Relaxed structures: TaNbP2

The amount of Hf in TaNbP2 was varied, by putting it in place of one Ta atom in cells of 36 and 20 atoms. In each cell the atoms and the lattice relaxed.

Hf substituting for Ta in TaNbP2 (Imm2), 11.1% Hf, relaxed in r2SCAN (VASP):
{"group": "Imm2", "cell": {"a": 9.982, "b": 10.031, "c": 11.475}, "sites": [["Hf", "2b", 0, 0.5, 0.1671], ["Nb", "2a", 0, 0, 0.4164], ["Nb", "4c", 0.1671, 0.5, 0.9159], ["Nb", "4d", 0, 0.3321, 0.417], ["Nb", "8e", 0.1664, 0.1666, 0.9164], ["P", "2a", 0, 0, 0.9998], ["P", "2b", 0, 0.5, 0.7496], ["P", "4c", 0.1658, 0.5, 0.4992], ["P", "4c", 0.1673, 0, 0.2492], ["P", "4d", 0, 0.1669, 0.749], ["P", "4d", 0, 0.3308, 0.9988], ["P", "8e", 0.1671, 0.166, 0.5002], ["P", "8e", 0.1691, 0.3303, 0.2501], ["Ta", "4c", 0.167, 0, 0.6666], ["Ta", "4d", 0, 0.1657, 0.1661], ["Ta", "8e", 0.1658, 0.334, 0.666]]}

Hf substituting for Ta in TaNbP2 (Imm2), 11.1% Hf, relaxed in PBEsol (GPAW):
{"group": "Imm2", "cell": {"a": 9.929, "b": 9.997, "c": 11.342}, "sites": [["Hf", "2b", 0, 0.5, 0.1675], ["Nb", "2a", 0, 0, 0.4167], ["Nb", "4c", 0.1669, 0.5, 0.916], ["Nb", "4d", 0, 0.3319, 0.4173], ["Nb", "8e", 0.1664, 0.1667, 0.9167], ["P", "2a", 0, 0, 0.999], ["P", "2b", 0, 0.5, 0.7496], ["P", "4c", 0.1657, 0.5, 0.4983], ["P", "4c", 0.1672, 0, 0.2492], ["P", "4d", 0, 0.1669, 0.7491], ["P", "4d", 0, 0.3311, 0.9981], ["P", "8e", 0.1672, 0.1659, 0.4998], ["P", "8e", 0.1689, 0.3302, 0.2503], ["Ta", "4c", 0.1669, 0, 0.6671], ["Ta", "4d", 0, 0.1658, 0.1663], ["Ta", "8e", 0.1658, 0.334, 0.6662]]}

Hf substituting for Ta in TaNbP2 (Imm2), 20% Hf, relaxed in r2SCAN (VASP):
20
Lattice="3.3548 6.6694 0 -6.7097 3.3348 0 1.6775 -5.0021 5.7373" pbc="T T T"
Ta -1.675 1.676 0.008
Ta -5.041 4.993 0.001
Ta -1.669 5.011 0.001
Ta 1.675 4.994 0.008
P -3.331 1.671 1.926
P 0.003 1.667 1.92
P -3.355 5.002 1.906
P -0.003 5.002 1.92
P 3.331 4.999 1.926
Nb -1.677 0 2.872
Nb 1.684 0.006 2.877
Nb -1.681 3.339 2.871
Nb 1.681 3.331 2.871
Nb -1.684 6.664 2.877
P 1.677 -1.667 4.788
P -1.652 -1.642 4.781
P -1.703 1.642 4.781
P 1.707 1.643 4.78
P -1.707 5.026 4.78
Hf 0 3.335 5.735

Hf substituting for Ta in TaNbP2 (Imm2), 20% Hf, relaxed in PBEsol (GPAW):
20
Lattice="3.3427 6.6345 0 -6.6847 3.3169 0 1.671 -4.9757 5.6718" pbc="T T T"
Ta -1.669 1.668 0.006
Ta 1.67 4.967 0.006
P -3.321 1.661 1.914
P 0.003 1.658 1.905
P -3.342 4.976 1.889
P -0.003 4.976 1.905
P 3.321 4.973 1.914
Nb -1.671 0 2.836
Nb 1.677 0.004 2.842
Nb -1.675 3.321 2.835
Nb 1.676 3.313 2.835
Nb -1.677 6.631 2.842
P 1.671 -1.659 4.733
P -1.645 -1.636 4.725
P -1.697 1.636 4.725
P 1.703 1.637 4.724
P -1.703 4.997 4.724
Ta -3.351 -0.01 5.668
Ta 0.009 0.01 5.668
Hf 0 3.317 5.666
